Crystal record: CaMnNiP2 (I-4m2)

This crystal was modelled from CaMnCoP2 (I-4m2; itself made from CaFe2As2 by substitution) by replacing Co by Ni.

Method
Structure relaxed by PBEsol in the program GPAW. Relaxed separately: the machine-learned potential SevenNet-0.

Computing times, on virtual CPUs of a shared server
Method | k-points | One run
PBEsol (GPAW) | 10×10×10 | 3.4 min on 6 CPUs
SevenNet-0 | n/a | under 1 s on 1 CPU
One run is the wall time to compute the 5-atom cell from scratch, at fixed geometry with those k-points, plus any analysis of its bands, orbitals and charges, which differs between methods.

The density of states is a broadened average over interpolated bands, and can be 20% or more from the value at the Fermi level itself. The properties listed below are for a state with no moment on Mn or Ni. The formation energy's elemental references include antiferromagnetic fcc Mn and orthorhombic P.

Structure
data_CaMnNiP2
_symmetry_space_group_name_H-M 'I-4m2'
_symmetry_Int_Tables_number 119
_cell_length_a 3.779
_cell_length_b 3.779
_cell_length_c 9.944
_cell_angle_alpha 90
_cell_angle_beta 90
_cell_angle_gamma 90
loop_
_atom_site_label
_atom_site_fract_x
_atom_site_fract_y
_atom_site_fract_z
P1 0 0 0.1308
Ca1 0 0 0.5
Mn1 0 0.5 0.25
Ni1 0.5 0 0.25

Properties
Method | Formation energy (eV/atom) | Volume per atom (Å³) | Bulk modulus (GPa) | Density of states at E_F (states/eV per atom)
PBEsol | −0.871 | 14.20 | n/a | 0.58
SevenNet-0 | −0.848 | 14.29 | 126 | n/a

It has no band gap in PBEsol, and the states at the Fermi level are mainly Mn d and Ni d.

Stability
At 0 K, SevenNet-0 finds no imaginary vibration in a supercell of 40 atoms.